Relaxed structures: CuZnO2

In CuZnO2, one O atom in 18 (site 2 of 6) was replaced by N, F or Cl. All runs used one cell of 36 atoms, in which the atoms and the lattice relaxed.

N substituting for O (site 2 of 6) in CuZnO2 (P3m1), 1 in 18, relaxed in r2SCAN:
{"group": "P31m", "cell": {"a": 5.552, "c": 15.493}, "sites": [["Cu", "1a", 0, 0, 0.6781], ["Cu", "1a", 0, 0, 0.9933], ["Cu", "2b", "1/3", "2/3", 0.001], ["Cu", "2b", "1/3", "2/3", 0.664], ["Cu", "3c", 0, 0.3251, 0.5031], ["N", "1a", 0, 0, 0.872], ["O", "1a", 0, 0, 0.2065], ["O", "1a", 0, 0, 0.5472], ["O", "2b", "1/3", "2/3", 0.2069], ["O", "2b", "1/3", "2/3", 0.5382], ["O", "2b", "1/3", "2/3", 0.8712], ["O", "3c", 0, 0.3297, 0.037], ["O", "3c", 0, 0.3324, 0.3749], ["O", "3c", 0, 0.342, 0.7042], ["Zn", "1a", 0, 0, 0.334], ["Zn", "2b", "1/3", "2/3", 0.3354], ["Zn", "3c", 0, 0.3315, 0.8337], ["Zn", "3c", 0, 0.3332, 0.1649]]}

N substituting for O (site 2 of 6) in CuZnO2 (P3m1), 1 in 18, relaxed in PBEsol:
{"group": "P31m", "cell": {"a": 5.519, "c": 15.594}, "sites": [["Cu", "1a", 0, 0, 0.6687], ["Cu", "1a", 0, 0, 0.9933], ["Cu", "2b", "1/3", "2/3", 0.0002], ["Cu", "2b", "1/3", "2/3", 0.666], ["Cu", "3c", 0, 0.3317, 0.5023], ["N", "1a", 0, 0, 0.874], ["O", "1a", 0, 0, 0.2077], ["O", "1a", 0, 0, 0.5426], ["O", "2b", "1/3", "2/3", 0.2073], ["O", "2b", "1/3", "2/3", 0.541], ["O", "2b", "1/3", "2/3", 0.8722], ["O", "3c", 0, 0.3296, 0.0379], ["O", "3c", 0, 0.3334, 0.3755], ["O", "3c", 0, 0.3364, 0.705], ["Zn", "1a", 0, 0, 0.3343], ["Zn", "2b", "1/3", "2/3", 0.3342], ["Zn", "3c", 0, 0.3285, 0.8334], ["Zn", "3c", 0, 0.3327, 0.1644]]}

F substituting for O (site 2 of 6) in CuZnO2 (P3m1), 1 in 18, relaxed in r2SCAN:
{"group": "P31m", "cell": {"a": 5.554, "c": 15.757}, "sites": [["Cu", "1a", 0, 0, 0.3341], ["Cu", "1a", 0, 0, 0.9773], ["Cu", "2b", "1/3", "2/3", 0.339], ["Cu", "2b", "1/3", "2/3", 0.9933], ["Cu", "3c", 0, 0.33, 0.4992], ["F", "1a", 0, 0, 0.1381], ["O", "1a", 0, 0, 0.4591], ["O", "1a", 0, 0, 0.7921], ["O", "2b", "1/3", "2/3", 0.1274], ["O", "2b", "1/3", "2/3", 0.4627], ["O", "2b", "1/3", "2/3", 0.7911], ["O", "3c", 0, 0.3325, 0.6264], ["O", "3c", 0, 0.3345, 0.2966], ["O", "3c", 0, 0.3359, 0.9593], ["Zn", "1a", 0, 0, 0.6656], ["Zn", "2b", "1/3", "2/3", 0.6641], ["Zn", "3c", 0, 0.3355, 0.8316], ["Zn", "3c", 0, 0.3625, 0.1738]]}

F substituting for O (site 2 of 6) in CuZnO2 (P3m1), 1 in 18, relaxed in PBEsol:
{"group": "P31m", "cell": {"a": 5.536, "c": 15.761}, "sites": [["Cu", "1a", 0, 0, 0.3344], ["Cu", "1a", 0, 0, 0.9766], ["Cu", "2b", "1/3", "2/3", 0.3392], ["Cu", "2b", "1/3", "2/3", 0.9941], ["Cu", "3c", 0, 0.6699, 0.4991], ["F", "1a", 0, 0, 0.1377], ["O", "1a", 0, 0, 0.4588], ["O", "1a", 0, 0, 0.7914], ["O", "2b", "1/3", "2/3", 0.1266], ["O", "2b", "1/3", "2/3", 0.4621], ["O", "2b", "1/3", "2/3", 0.7908], ["O", "3c", 0, 0.6636, 0.9596], ["O", "3c", 0, 0.6655, 0.2971], ["O", "3c", 0, 0.6673, 0.6254], ["Zn", "1a", 0, 0, 0.6654], ["Zn", "2b", "1/3", "2/3", 0.6644], ["Zn", "3c", 0, 0.6369, 0.1743], ["Zn", "3c", 0, 0.6648, 0.8322]]}

Cl substituting for O (site 2 of 6) in CuZnO2 (P3m1), 1 in 18, relaxed in r2SCAN:
{"group": "P31m", "cell": {"a": 5.59, "c": 15.873}, "sites": [["Cl", "1a", 0, 0, 0.8754], ["Cu", "1a", 0, 0, 0.031], ["Cu", "1a", 0, 0, 0.6659], ["Cu", "2b", "1/3", "2/3", 0.0081], ["Cu", "2b", "1/3", "2/3", 0.6554], ["Cu", "3c", 0, 0.326, 0.4996], ["O", "1a", 0, 0, 0.2088], ["O", "1a", 0, 0, 0.541], ["O", "2b", "1/3", "2/3", 0.2117], ["O", "2b", "1/3", "2/3", 0.5331], ["O", "2b", "1/3", "2/3", 0.8719], ["O", "3c", 0, 0.3314, 0.3736], ["O", "3c", 0, 0.3391, 0.699], ["O", "3c", 0, 0.3408, 0.0452], ["Zn", "1a", 0, 0, 0.3343], ["Zn", "2b", "1/3", "2/3", 0.3377], ["Zn", "3c", 0, 0.3379, 0.1716], ["Zn", "3c", 0, 0.3928, 0.8196]]}

Cl substituting for O (site 2 of 6) in CuZnO2 (P3m1), 1 in 18, relaxed in PBEsol:
{"group": "P31m", "cell": {"a": 5.568, "c": 15.863}, "sites": [["Cl", "1a", 0, 0, 0.8762], ["Cu", "1a", 0, 0, 0.0298], ["Cu", "1a", 0, 0, 0.6655], ["Cu", "2b", "1/3", "2/3", 0.0071], ["Cu", "2b", "1/3", "2/3", 0.656], ["Cu", "3c", 0, 0.3268, 0.4999], ["O", "1a", 0, 0, 0.2094], ["O", "1a", 0, 0, 0.5412], ["O", "2b", "1/3", "2/3", 0.2116], ["O", "2b", "1/3", "2/3", 0.5341], ["O", "2b", "1/3", "2/3", 0.8729], ["O", "3c", 0, 0.3317, 0.3745], ["O", "3c", 0, 0.3383, 0.6989], ["O", "3c", 0, 0.3409, 0.0445], ["Zn", "1a", 0, 0, 0.3345], ["Zn", "2b", "1/3", "2/3", 0.3372], ["Zn", "3c", 0, 0.3373, 0.1706], ["Zn", "3c", 0, 0.3912, 0.8196]]}
